Relaxed structures: Pt2Si3

Films of Pt2Si3 with (0001) faces were cut to different thicknesses. Each has the bulk's composition, and bare surfaces. The in-plane lattice was held at the bulk's, and all atoms relaxed.

The (0001) surface of Pt2Si3 (P63/mmc), 6.0 Å film, relaxed in PBE (VASP):
5
Lattice="3.9385 0 0 -1.9693 3.4109 0 0 0 17.4683" pbc="T T F"
Si 0 2.274 6.715
Pt 1.969 1.137 7.362
Si 0 0 8.734
Pt 1.969 1.137 10.107
Si 0 2.274 10.753

The (0001) surface of Pt2Si3 (P63/mmc), 18.1 Å film, relaxed in PBE (VASP):
15
Lattice="3.9385 0 0 -1.9693 3.4109 0 0 0 29.5647" pbc="T T F"
Si 0 2.274 6.704
Pt 1.969 1.137 7.36
Si 0 0 8.759
Pt 1.969 1.137 10.106
Si 0 2.274 10.976
Si 1.969 1.137 12.543
Pt 0 2.274 13.418
Si 0 0 14.782
Pt 0 2.274 16.147
Si 1.969 1.137 17.022
Si 0 2.274 18.589
Pt 1.969 1.137 19.459
Si 0 0 20.806
Pt 1.969 1.137 22.205
Si 0 2.274 22.861
